Y2GeO5 (Cmc21)

This crystal was modelled from Bi2GeO5 (Cmc21) by replacing Bi by Y.

We optimised the atoms and lattice with plane-wave r2SCAN, keeping the symmetry. We then ran the hybrid HSE06 on the result. For comparison we relaxed it with PBEsol and the machine-learned potential MACE-MPA-0.

Computing times, on virtual CPUs of a shared AMD EPYC server
Method | k-points | One run
r2SCAN | 5×5×5 | 85 s on 1 CPU
PBEsol | 5×5×5 | 40 s on 1 CPU
r2SCAN (second run) | 5×5×5 | 53 s on 1 CPU
HSE06 | 3×3×3 | 65 s on 1 CPU
LC-ωPBE | 3×3×3 | 2.7 min on 1 CPU
MACE-MPA-0 | n/a | under 1 s on 1 CPU
One run is the wall time to compute the 16-atom cell from scratch, at fixed geometry with those k-points, plus any analysis of its bands, orbitals and charges, which differs between methods.

The crystal is orthorhombic, Cmc21 (No. 36), with a = 14.858 Å, b = 5.471 Å, c = 5.266 Å. Its sites are O 4a (0, 0.395, 0.186), 8b (0.4029, 0.345, 0.101), 8b (0.2346, 0.497, 0.266); Ge 4a (0, 0.694, 0.024); Y 8b (0.1756, 0.215, 0.009). Y has 6 O at 2.18 to 2.47 Å; Ge has 4 O at 1.71 to 1.85 Å.

At 0 K, r2SCAN finds no imaginary vibration at the zone centre.

Property | r2SCAN | HSE06 | PBEsol | MACE-MPA-0
Band gap (eV) | 2.91 | 3.92 | 2.27 | n/a
Formation energy (eV/atom) | −3.091 | n/a | −2.912 | −2.980
Volume per atom (Å³) | 13.38 | n/a | 13.22 | 14.17
Mean static permittivity | 13.5 | n/a | 14.2 | n/a
Bulk modulus (GPa) | n/a | n/a | 91 | 77
Harmonic-mean electron mass (m_e) | 0.565 | n/a | 0.525 | n/a
Long-wavelength refractive index | 1.93 | n/a | 2.03 | n/a
Shear modulus (GPa) | n/a | n/a | 54 | 43
Debye temperature from elasticity (K) | n/a | n/a | 451 | 409

In r2SCAN the gap is indirect; the valence edge is mainly O p. LC-ωPBE typically makes a semiconductor's gap 4.5 eV too wide. The hybrid LC-ωPBE in a DFT program disagrees on the band gap, giving 9.27 eV.